Ba3Mg2Zr3Sb10 (Amm2)

The starting structure is that of MgLa3Bi5 (P6_3/mcm), with Bi replaced by Sb and La replaced by equal parts of Ba and Zr in one ordered arrangement.

PBE: plane-wave DFT (VASP), gave the structure
PET-MAD-S 1.6: machine-learned potential, relaxed for itself

Computing times, on virtual CPUs of a shared server
Method | k-points | One run
PBE (VASP) | 5×4×4 | 3.5 min on 6 CPUs
MS2 (VASP) | 5×4×4 | 14 min on 8 CPUs
PET-MAD-S 1.6 | n/a | under 1 s on 1 CPU
One run is the wall time to compute the 18-atom cell from scratch, at fixed geometry with those k-points, plus any analysis of its bands, orbitals and charges, which differs between methods.

A machine-learned potential finds that this structure, once disturbed, distorts and gains at least 60 meV per atom. The density of states is a broadened average over interpolated bands, and can be 20% or more from the value at the Fermi level itself.

{"space_group": "Amm2 (No. 38)", "abc_angstrom": [6.539, 16.628, 9.424], "angles": [90, 90, 90], "sites": [["Mg", "4c", 0.2512, 0, 0.99], ["Zr", "2a", 0, 0, 0.4062], ["Zr", "4e", 0.5, 0.1979, 0.1882], ["Sb", "4e", 0.5, 0.3518, 0.3896], ["Sb", "8f", 0.2776, 0.1668, 0.4744], ["Sb", "2b", 0.5, 0, 0.261], ["Sb", "4d", 0, 0.1171, 0.1658], ["Sb", "2a", 0, 0, 0.7208], ["Ba", "4d", 0, 0.3107, 0.3068], ["Ba", "2b", 0.5, 0, 0.6337]]}

Property | Method and value
Formation energy (eV/atom) | PBE gives −0.456, PET-MAD-S 1.6 gives −0.598
Volume per atom (Å³) | PBE gives 28.46, PET-MAD-S 1.6 gives 28.12
Density of states within 0.4 eV of E_F (states/eV per atom) | PBE gives 0.56

It has no band gap in PBE, and the states at the Fermi level are mainly Sb p and Zr d.

At 0 K, PET-MAD-S 1.6 finds it unstable, with imaginary vibration at the zone centre (down to 28i cm⁻¹).